Relaxed structures: Li4Sr3Si2N6

One point defect at a time was put into Li4Sr3Si2N6: Li vacancy; Si vacancy; Li interstitial. The perfect cell has 45 atoms. Its lattice was held, and the atoms relaxed.

Li4Sr3Si2N6 (C2/m), relaxed in r2SCAN:
{"group": "C2/m", "cell": {"a": 6.117, "b": 9.649, "c": 6.193, "beta": 90.27}, "sites": [["Li", "8j", 0.1382, 0.324, 0.8794], ["N", "4i", 0.1815, 0.5, 0.6212], ["N", "8j", 0.199, 0.3499, 0.2044], ["Si", "4i", 0.11, 0.5, 0.3277], ["Sr", "2a", 0, 0, 0], ["Sr", "4h", 0, 0.1919, 0.5]]}

Li4Sr3Si2N6 (C2/m), relaxed in PBEsol:
{"group": "C2/m", "cell": {"a": 6.087, "b": 9.617, "c": 6.17, "beta": 90.32}, "sites": [["Li", "8j", 0.1385, 0.3245, 0.8789], ["N", "4i", 0.1831, 0.5, 0.6227], ["N", "8j", 0.2009, 0.349, 0.2043], ["Si", "4i", 0.1114, 0.5, 0.3278], ["Sr", "2a", 0, 0, 0], ["Sr", "4h", 0, 0.192, 0.5]]}

A neutral Li vacancy in Li4Sr3Si2N6 (C2/m), 45-atom cell, relaxed in r2SCAN:
44
Lattice="-3.0714 -4.8245 -6.2015 -3.0714 4.8245 -6.2015 6.1034 0 -6.1774" pbc="T T T"
N -1.966 0.05 -16.27
Si -2.434 -0.001 -14.475
N -1.864 1.398 -13.624
Li 2.135 -1.624 -13.163
Li 2 1.556 -13.118
Sr -0.501 -0.4 -12.104
Li 0.874 -3.173 -11.67
Li -2.232 1.776 -11.64
Li 0.86 3.123 -11.65
N 1.819 -1.476 -11.107
N -4.403 -1.358 -11.094
N 1.785 1.428 -11.108
N -4.256 1.502 -11.133
Si -3.737 0.044 -10.359
Si 2.351 -0.014 -10.37
N 4.147 0.011 -10.063
N -1.966 0.079 -9.991
Sr -3.023 -2.849 -9.455
Sr -0.027 1.822 -9.311
Sr 3.048 3.007 -9.283
Sr 3.071 -3.04 -9.247
Sr 0.028 -1.89 -9.243
Sr -3.03 2.987 -9.235
N 1.941 -0.028 -8.546
N -4.159 0.051 -8.545
Si 3.731 0.014 -8.253
Si -2.388 0.038 -8.205
N 1.172 3.334 -7.626
N -1.848 -1.431 -7.47
N 4.28 -1.424 -7.469
N 4.274 1.473 -7.509
N -1.812 1.456 -7.403
Li 2.142 1.661 -6.972
Li -0.842 -3.107 -6.948
Li 2.239 -1.718 -6.923
Li -0.545 2.993 -6.643
Sr -2.956 -4.807 -6.331
Sr -0.063 -0.027 -6.127
Li -2.313 1.761 -5.486
Li -2.255 -1.714 -5.449
N 1.908 1.476 -4.99
N 1.843 -1.42 -4.92
Si 2.399 0.039 -4.197
N 1.941 0.115 -2.402

A neutral Li vacancy in Li4Sr3Si2N6 (C2/m), 45-atom cell, relaxed in PBEsol:
44
Lattice="-3.0593 -4.8085 -6.1795 -3.0593 4.8085 -6.1795 6.0715 0 -6.1515" pbc="T T T"
N -1.957 0.061 -16.217
Si -2.423 -0.002 -14.421
N -1.847 1.397 -13.567
Li 2.112 -1.611 -13.117
Li 1.964 1.547 -13.065
Sr -0.517 -0.427 -12.054
Li 0.871 -3.167 -11.626
Li -2.217 1.764 -11.592
Li 0.856 3.131 -11.596
N 1.792 -1.477 -11.067
N -4.397 -1.362 -11.058
N 1.767 1.44 -11.06
N -4.251 1.505 -11.096
Si -3.729 0.044 -10.325
Si 2.329 -0.013 -10.33
N 4.136 0.008 -10.035
N -1.951 0.086 -9.964
Sr -3.01 -2.832 -9.418
Sr -0.031 1.812 -9.28
Sr 3.053 -3.032 -9.211
Sr 0.033 -1.888 -9.201
Sr -3.019 2.97 -9.202
Sr 3.031 2.997 -9.247
N 1.922 -0.032 -8.506
N -4.151 0.052 -8.51
Si -2.371 0.042 -8.175
Si 3.721 0.013 -8.223
N 1.17 3.308 -7.603
N 4.263 1.478 -7.483
N -1.831 -1.432 -7.443
N 4.271 -1.428 -7.438
N -1.79 1.462 -7.375
Li 2.122 1.639 -6.956
Li -0.84 -3.097 -6.924
Li 2.224 -1.709 -6.896
Li -0.535 2.967 -6.614
Sr -2.933 -4.797 -6.32
Sr -0.079 -0.036 -6.091
Li -2.305 1.758 -5.465
Li -2.253 -1.71 -5.429
N 1.884 1.495 -4.974
N 1.82 -1.416 -4.898
Si 2.375 0.05 -4.179
N 1.918 0.128 -2.382

A neutral Si vacancy in Li4Sr3Si2N6 (C2/m), 45-atom cell, spin-polarized, relaxed in r2SCAN:
44
Lattice="-3.0714 -4.8245 -6.2015 -3.0714 4.8245 -6.2015 6.1034 0 -6.1774" pbc="T T T"
N -1.98 0 -16.238
Si -2.413 0 -14.429
N 1.847 0 -14.427
N -1.864 -1.441 -13.669
N -1.864 1.441 -13.669
Li 2.183 -1.73 -13.113
Li 2.183 1.73 -13.113
Sr -5.928 0 -12.48
Sr 0.034 0 -12.403
Li 0.872 -3.189 -11.622
Li -2.334 -1.503 -11.589
Li -2.334 1.503 -11.589
Li 0.872 3.189 -11.622
N 1.796 -1.441 -11.066
N 1.796 1.441 -11.066
Si 2.321 0 -10.276
N -1.869 0 -9.978
N 4.109 0 -10.004
Sr -3.096 -2.935 -9.358
Sr -3.096 2.935 -9.358
Sr 3.102 -3.046 -9.305
Sr -0.017 -1.859 -9.313
Sr -0.017 1.859 -9.313
Sr 3.102 3.046 -9.305
N 1.916 0 -8.478
Si -2.483 0 -8.277
Si 3.713 0 -8.187
N -1.872 -1.436 -7.485
N -1.872 1.436 -7.485
N 4.273 -1.445 -7.441
N 4.273 1.445 -7.441
Li -0.818 -3.035 -7.004
Li -0.818 3.035 -7.004
Li 2.209 -1.762 -6.903
Li 2.209 1.762 -6.903
Sr 0.045 0 -6.265
Li -2.307 -1.502 -5.437
Li -2.307 1.502 -5.437
N -1.285 -3.118 -5.096
N -1.285 3.118 -5.096
N 1.842 -1.45 -4.919
N 1.842 1.45 -4.919
Si 2.374 0 -4.153
N 1.944 0 -2.345

A neutral Si vacancy in Li4Sr3Si2N6 (C2/m), 45-atom cell, spin-polarized, relaxed in PBEsol:
44
Lattice="-3.0593 -4.8085 -6.1795 -3.0593 4.8085 -6.1795 6.0715 0 -6.1515" pbc="T T T"
N -1.974 0 -16.183
Si -2.408 0 -14.374
N 1.802 0 -14.352
N -1.857 -1.442 -13.611
N -1.857 1.442 -13.611
Li 2.161 -1.7 -13.073
Li 2.161 1.7 -13.073
Sr -5.892 0 -12.442
Sr 0.023 0 -12.331
Li 0.879 -3.183 -11.574
Li 0.879 3.183 -11.574
Li -2.338 -1.46 -11.523
Li -2.338 1.46 -11.523
N 1.782 -1.445 -11.021
N 1.782 1.445 -11.021
Si 2.303 0 -10.228
N 4.101 0 -9.971
N -1.773 0 -9.947
Sr 3.095 -3.057 -9.258
Sr -3.094 -2.931 -9.334
Sr -0.022 -1.844 -9.289
Sr -0.022 1.844 -9.289
Sr -3.094 2.931 -9.334
Sr 3.095 3.057 -9.258
N 1.901 0 -8.429
Si -2.488 0 -8.3
Si 3.701 0 -8.15
N -1.864 -1.442 -7.482
N -1.864 1.442 -7.482
N 4.264 -1.448 -7.408
N 4.264 1.448 -7.408
Li -0.817 -3.011 -6.979
Li -0.817 3.011 -6.979
Li 2.191 -1.758 -6.875
Li 2.191 1.758 -6.875
Sr 0.033 0 -6.253
Li -2.306 -1.498 -5.416
Li -2.306 1.498 -5.416
N -1.294 -3.115 -5.068
N -1.294 3.115 -5.068
N 1.814 -1.453 -4.904
N 1.814 1.453 -4.904
Si 2.35 0 -4.135
N 1.916 0 -2.328

A neutral Li interstitial in Li4Sr3Si2N6 (C2/m), 45-atom cell, relaxed in r2SCAN:
{"group": "C2/m", "cell": {"a": 13.841, "b": 9.649, "c": 8.684, "beta": 109.0}, "sites": [["Li", "2d", 0, 0.5, 0.5], ["Li", "8j", 0.0791, 0.1747, 0.7819], ["Li", "8j", 0.0907, 0.3096, 0.5563], ["Li", "8j", 0.2489, 0.3199, 0.1163], ["N", "4i", 0.0196, 0, 0.1613], ["N", "4i", 0.1476, 0.5, 0.1677], ["N", "4i", 0.1863, 0.5, 0.4911], ["N", "8j", 0.0029, 0.3532, 0.3071], ["N", "8j", 0.1639, 0.1508, 0.0328], ["N", "8j", 0.1694, 0.1495, 0.6359], ["Si", "4i", 0.0763, 0.5, 0.3087], ["Si", "4i", 0.0939, 0, 0.0163], ["Si", "4i", 0.2385, 0, 0.6524], ["Sr", "2c", 0, 0, 0.5], ["Sr", "4g", 0, 0.3081, 0], ["Sr", "4i", 0.1677, 0.5, 0.847], ["Sr", "8j", 0.1681, 0.1866, 0.3335]]}

A neutral Li interstitial in Li4Sr3Si2N6 (C2/m), 45-atom cell, relaxed in PBEsol:
{"group": "C2/m", "cell": {"a": 13.791, "b": 9.617, "c": 8.643, "beta": 109.04}, "sites": [["Li", "2d", 0, 0.5, 0.5], ["Li", "8j", 0.0788, 0.1747, 0.7816], ["Li", "8j", 0.0911, 0.3105, 0.5559], ["Li", "8j", 0.2487, 0.3203, 0.1164], ["N", "4i", 0.0197, 0, 0.1629], ["N", "4i", 0.1477, 0.5, 0.1655], ["N", "4i", 0.1859, 0.5, 0.4923], ["N", "8j", 0.0021, 0.3524, 0.3056], ["N", "8j", 0.1646, 0.1516, 0.034], ["N", "8j", 0.1689, 0.1504, 0.6347], ["Si", "4i", 0.0757, 0.5, 0.3069], ["Si", "4i", 0.0944, 0, 0.0172], ["Si", "4i", 0.2383, 0, 0.6515], ["Sr", "2c", 0, 0, 0.5], ["Sr", "4g", 0, 0.3077, 0], ["Sr", "4i", 0.1677, 0.5, 0.8473], ["Sr", "8j", 0.1682, 0.1864, 0.3335]]}
